Relaxed structures: PbSiGe2

A uniaxial stress strained PbSiGe2 along [0001]. Positive strain is tensile. Indices refer to the conventional cell of the ordered crystal (R3m). On the cubic axes of the simpler crystal in which Si and Pb aren't told apart, [0001] is of the type <111>. The atoms and the rest of the lattice relaxed, so that the only stress is the imposed one.

PbSiGe2 (R3m), +0.8% uniaxial strain along [0001], relaxed in PBE (GPAW):
{"group": "R3m", "cell": {"a": 4.22, "c": 21.286}, "sites": [["Ge", "3a", 0, 0, 0.0079], ["Ge", "3a", 0, 0, 0.4897], ["Pb", "3a", 0, 0, 0.8767], ["Si", "3a", 0, 0, 0.3757]]}

PbSiGe2 (R3m), +1.6% uniaxial strain along [0001], relaxed in PBE (GPAW):
{"group": "R3m", "cell": {"a": 4.213, "c": 21.455}, "sites": [["Ge", "3a", 0, 0, 0.5107], ["Ge", "3a", 0, 0, 0.9921], ["Pb", "3a", 0, 0, 0.1231], ["Si", "3a", 0, 0, 0.6241]]}

PbSiGe2 (R3m), +2.4% uniaxial strain along [0001], relaxed in PBE (GPAW):
{"group": "R3m", "cell": {"a": 4.205, "c": 21.624}, "sites": [["Ge", "3a", 0, 0, 0.5111], ["Ge", "3a", 0, 0, 0.9922], ["Pb", "3a", 0, 0, 0.1229], ["Si", "3a", 0, 0, 0.6239]]}

PbSiGe2 (R3m), +2.4% uniaxial strain along [0001], other dimensions held, relaxed in PBE (GPAW):
{"group": "R3m", "cell": {"a": 4.227, "c": 21.624}, "sites": [["Ge", "3a", 0, 0, 0.5109], ["Ge", "3a", 0, 0, 0.9921], ["Pb", "3a", 0, 0, 0.1231], ["Si", "3a", 0, 0, 0.6239]]}
